Crystal record: CuCr4VS8 (F-43m)

This crystal was derived from CuCr4FeS8 (F-43m) by replacing Fe by V.

Method
We optimised the atoms and lattice with plane-wave PBE in VASP, keeping the symmetry. For comparison we relaxed it with the machine-learned potential SevenNet-l3i5.

Computing times, on virtual CPUs of a shared server
Method | k-points | One run
PBE (VASP) | 6×6×6 | 4.1 min on 8 CPUs
SevenNet-l3i5 | n/a | under 1 s on 1 CPU
One run is the wall time to compute the 14-atom cell from scratch, at fixed geometry with those k-points, plus any analysis of its bands, orbitals and charges, which differs between methods.

The formation energy's elemental references include the S8 molecule. Bulk CuCr4VS8 was computed with one antiparallel order, which can lower its symmetry. At its relaxed geometry under PBE, the parallel order ends about 50 meV per magnetic atom lower, so the moment, gap and stability given are not the ground state's.

Structure
data_CuCr4VS8
_symmetry_space_group_name_H-M 'F-43m'
_symmetry_Int_Tables_number 216
_cell_length_a 9.962
_cell_length_b 9.962
_cell_length_c 9.962
_cell_angle_alpha 90
_cell_angle_beta 90
_cell_angle_gamma 90
loop_
_atom_site_label
_atom_site_fract_x
_atom_site_fract_y
_atom_site_fract_z
S1 0.1335 0.1335 0.1335
S2 0.1161 0.1161 0.6161
Cr1 0.122 0.122 0.378
V1 0 0 0
Cu1 0.25 0.25 0.75

V has 4 S at 2.30 Å; Cr has 6 S at 2.37 to 2.44 Å; Cu has 4 S at 2.31 Å.

Properties
Property | PBE | SevenNet-l3i5
Band gap (eV) | 0.39 | n/a
Formation energy (eV/atom) | −0.674 | −0.702
Spin moment per atom (μB) | 0.71 | n/a
Volume per atom (Å³) | 17.65 | 17.78
Bulk modulus (GPa) | n/a | 90
Harmonic-mean electron mass (m_e) | 1.199 | n/a

In PBE the valence edge is mainly V d and S p; the conduction edge is mainly V d and Cr d.

Stability
At 0 K, SevenNet-l3i5 finds no imaginary vibration at the zone centre.